Relaxed structures: GeSi7

In GeSi7, one Si atom in 28 (site 4 of 7) was replaced by Ga or Sb. All runs used one cell of 32 atoms, in which the atoms and the lattice relaxed.

GeSi7 (P21/m), relaxed in r2SCAN (VASP):
{"group": "P2_1/m", "cell": {"a": 6.699, "b": 3.867, "c": 12.807, "beta": 100.05}, "sites": [["Ge", "2e", 0.4014, 0.25, 0.9667], ["Si", "2e", 0.0902, 0.25, 0.0322], ["Si", "2e", 0.0933, 0.75, 0.5306], ["Si", "2e", 0.1552, 0.75, 0.717], ["Si", "2e", 0.1559, 0.25, 0.2195], ["Si", "2e", 0.3421, 0.25, 0.7773], ["Si", "2e", 0.3432, 0.75, 0.2818], ["Si", "2e", 0.406, 0.75, 0.4691]]}

GeSi7 (P21/m), relaxed in PBEsol (GPAW):
{"group": "P2_1/m", "cell": {"a": 6.704, "b": 3.869, "c": 12.811, "beta": 100.06}, "sites": [["Ge", "2e", 0.4013, 0.25, 0.9666], ["Si", "2e", 0.0899, 0.25, 0.0323], ["Si", "2e", 0.0932, 0.75, 0.5305], ["Si", "2e", 0.1551, 0.75, 0.7169], ["Si", "2e", 0.1558, 0.25, 0.2196], ["Si", "2e", 0.3421, 0.25, 0.7768], ["Si", "2e", 0.343, 0.75, 0.2819], ["Si", "2e", 0.406, 0.75, 0.4692]]}

GeSi7 (P21/m), relaxed in LDA (CP2K):
{"group": "P2_1/m", "cell": {"a": 6.634, "b": 3.83, "c": 12.678, "beta": 100.06}, "sites": [["Ge", "2e", 0.4022, 0.25, 0.967], ["Si", "2e", 0.0906, 0.25, 0.032], ["Si", "2e", 0.0933, 0.75, 0.5307], ["Si", "2e", 0.1553, 0.75, 0.7173], ["Si", "2e", 0.1559, 0.25, 0.2194], ["Si", "2e", 0.3423, 0.25, 0.7777], ["Si", "2e", 0.3432, 0.75, 0.2817], ["Si", "2e", 0.4061, 0.75, 0.4691]]}

Ga substituting for Si (site 4 of 7) in GeSi7 (P21/m), 1 in 28, relaxed in r2SCAN (VASP):
32
Lattice="-6.6841 3.8754 0.0027 -6.6841 -3.8754 0.0027 4.4509 0 12.6635" pbc="T T T"
Si -6.158 -2.907 0.415
Ge -9.441 -0.971 0.431
Ge -2.757 -0.967 0.428
Si -6.161 0.969 0.443
Si -6.13 -2.907 2.781
Si -9.468 -0.969 2.825
Si -2.783 -0.969 2.822
Si -6.13 0.969 2.782
Si -5.025 -0.963 3.571
Si -8.348 0.969 3.588
Si -1.67 0.969 3.59
Si -5.025 2.901 3.571
Si -5.014 -0.971 5.929
Si -8.359 0.969 5.936
Si -1.671 0.969 5.949
Si -5.014 2.909 5.929
Si -3.906 -2.907 6.693
Si -7.247 -0.967 6.726
Si -0.563 -0.971 6.723
Si -3.904 0.969 6.731
Ga -3.879 -2.907 9.073
Si -7.253 -0.976 9.086
Si -0.569 -0.962 9.084
Si -3.88 0.969 9.104
Si -6.133 0.969 9.845
Si -2.783 -0.952 9.906
Si 0.534 0.969 9.861
Si -2.783 2.889 9.906
Ge -6.159 0.969 12.237
Ge 0.51 0.969 12.234
Si -2.752 -0.958 12.252
Si -2.752 2.896 12.252

Ga substituting for Si (site 4 of 7) in GeSi7 (P21/m), 1 in 28, relaxed in PBEsol (GPAW):
32
Lattice="-6.6882 3.8791 0.0031 -6.6882 -3.8791 0.0031 4.453 0 12.6747" pbc="T T T"
Si -6.164 -2.909 0.419
Ge -9.446 -0.972 0.434
Ge -2.758 -0.967 0.431
Si -6.167 0.97 0.45
Si -6.134 -2.909 2.786
Si -9.473 -0.969 2.834
Si -2.785 -0.97 2.83
Si -6.134 0.97 2.788
Si -5.03 -0.963 3.575
Si -8.352 0.97 3.593
Si -1.671 0.97 3.597
Si -5.03 2.903 3.575
Si -5.019 -0.97 5.933
Si -8.363 0.97 5.94
Si -5.019 2.909 5.933
Si -1.672 0.97 5.956
Si -3.909 -2.909 6.684
Si -7.252 -0.967 6.732
Si -0.564 -0.972 6.729
Si -3.907 0.97 6.737
Ga -3.882 -2.909 9.078
Si -7.259 -0.977 9.093
Si -0.571 -0.963 9.09
Si -3.881 0.97 9.111
Si -6.137 0.97 9.848
Si -2.781 -0.946 9.918
Si 0.527 0.97 9.867
Si -2.781 2.886 9.918
Ge -6.163 0.97 12.246
Ge 0.508 0.97 12.244
Si -2.75 -0.958 12.263
Si -2.75 2.897 12.263

Ga substituting for Si (site 4 of 7) in GeSi7 (P21/m), 1 in 28, relaxed in LDA (CP2K):
32
Lattice="-6.6183 3.8376 0.0025 -6.6183 -3.8376 0.0025 4.4076 0 12.5383" pbc="T T T"
Si -6.094 -2.878 0.409
Ge -9.353 -0.961 0.422
Ge -2.734 -0.958 0.42
Si -6.094 0.959 0.436
Si -6.069 -2.878 2.752
Si -9.374 -0.959 2.791
Si -2.756 -0.96 2.789
Si -6.069 0.959 2.753
Si -4.976 -0.953 3.534
Si -8.265 0.959 3.549
Si -4.976 2.872 3.534
Si -1.654 0.959 3.552
Si -4.964 -0.961 5.869
Si -8.277 0.959 5.876
Si -1.655 0.959 5.889
Si -4.964 2.88 5.869
Si -3.868 -2.878 6.627
Si -7.175 -0.957 6.66
Si -0.556 -0.962 6.658
Si -3.866 0.959 6.665
Ga -3.845 -2.878 8.981
Si -7.182 -0.967 9
Si -0.564 -0.952 8.997
Si -3.841 0.959 9.015
Si -2.758 -0.946 9.81
Si -6.072 0.959 9.753
Si 0.531 0.959 9.769
Si -2.758 2.865 9.81
Si -2.728 -0.948 12.133
Ge -6.093 0.959 12.12
Ge 0.512 0.959 12.117
Si -2.728 2.867 12.133

Sb substituting for Si (site 4 of 7) in GeSi7 (P21/m), 1 in 28, relaxed in r2SCAN (VASP):
32
Lattice="-6.7323 3.8946 0.0071 -6.7323 -3.8946 0.0071 4.4747 0 12.6462" pbc="T T T"
Si -6.193 -2.921 0.419
Ge -9.511 -0.967 0.437
Ge -2.779 -0.98 0.429
Si -6.2 0.974 0.457
Si -6.179 -2.921 2.788
Si -9.537 -0.974 2.835
Si -2.804 -0.973 2.828
Si -6.177 0.974 2.8
Si -5.06 -0.97 3.554
Si -8.411 0.974 3.573
Si -1.684 0.974 3.573
Si -5.06 2.917 3.554
Si -5.072 -0.949 5.913
Si -8.39 0.974 5.921
Si -1.687 0.974 5.93
Si -5.072 2.896 5.913
Si -3.933 -2.921 6.522
Si -7.306 -0.981 6.702
Si -0.574 -0.966 6.695
Si -3.926 0.974 6.702
Si -0.566 -0.989 9.05
Sb -3.933 -2.921 9.099
Si -7.299 -0.958 9.057
Si -3.949 0.974 9.068
Si -6.186 0.974 9.846
Si -2.723 -0.821 9.947
Si 0.369 0.974 9.903
Si -2.723 2.768 9.947
Ge -6.214 0.974 12.24
Si -2.782 -0.962 12.293
Ge 0.507 0.974 12.28
Si -2.782 2.909 12.293

Sb substituting for Si (site 4 of 7) in GeSi7 (P21/m), 1 in 28, relaxed in PBEsol (GPAW):
32
Lattice="-6.7276 3.8976 0.0165 -6.7276 -3.8976 0.0165 4.454 0 12.6392" pbc="T T T"
Si -6.193 -2.923 0.43
Ge -2.778 -0.983 0.438
Ge -9.506 -0.966 0.454
Si -6.201 0.974 0.467
Si -6.179 -2.923 2.799
Si -2.807 -0.974 2.839
Si -6.177 0.974 2.811
Si -9.534 -0.975 2.855
Si -5.061 -0.971 3.562
Si -8.41 0.974 3.585
Si -1.688 0.974 3.577
Si -5.061 2.919 3.562
Si -5.076 -0.949 5.92
Si -8.389 0.974 5.933
Si -1.693 0.974 5.931
Si -5.076 2.898 5.92
Si -3.938 -2.923 6.53
Si -7.31 -0.984 6.708
Si -0.582 -0.965 6.692
Si -3.93 0.974 6.701
Si -0.578 -0.992 9.043
Sb -3.939 -2.923 9.103
Si -7.305 -0.957 9.059
Si -3.962 0.974 9.067
Si -2.735 -0.822 9.949
Si -6.196 0.974 9.853
Si 0.359 0.974 9.895
Si -2.735 2.771 9.949
Ge -6.229 0.974 12.248
Si -2.798 -0.964 12.296
Ge 0.488 0.974 12.279
Si -2.798 2.913 12.296

Sb substituting for Si (site 4 of 7) in GeSi7 (P21/m), 1 in 28, relaxed in LDA (CP2K):
32
Lattice="-6.6614 3.8596 0.0125 -6.6614 -3.8596 0.0125 4.4174 0 12.5065" pbc="T T T"
Si -6.127 -2.895 0.418
Ge -9.418 -0.957 0.438
Ge -2.756 -0.972 0.426
Si -6.133 0.965 0.454
Si -6.116 -2.895 2.763
Si -9.438 -0.965 2.81
Si -2.777 -0.964 2.798
Si -6.113 0.965 2.774
Si -5.009 -0.961 3.518
Si -8.325 0.965 3.537
Si -1.67 0.965 3.533
Si -5.009 2.891 3.518
Si -5.023 -0.94 5.853
Si -8.304 0.965 5.864
Si -1.673 0.965 5.866
Si -5.023 2.869 5.853
Si -3.897 -2.895 6.453
Si -7.235 -0.973 6.635
Si -0.573 -0.956 6.622
Si -3.889 0.965 6.629
Sb -3.896 -2.895 9.003
Si -0.565 -0.981 8.953
Si -7.227 -0.948 8.966
Si -3.919 0.965 8.971
Si -2.703 -0.813 9.844
Si -6.13 0.965 9.753
Si 0.361 0.965 9.8
Si -2.703 2.743 9.844
Ge -6.156 0.965 12.12
Si -2.769 -0.954 12.168
Ge 0.496 0.965 12.152
Si -2.769 2.884 12.168
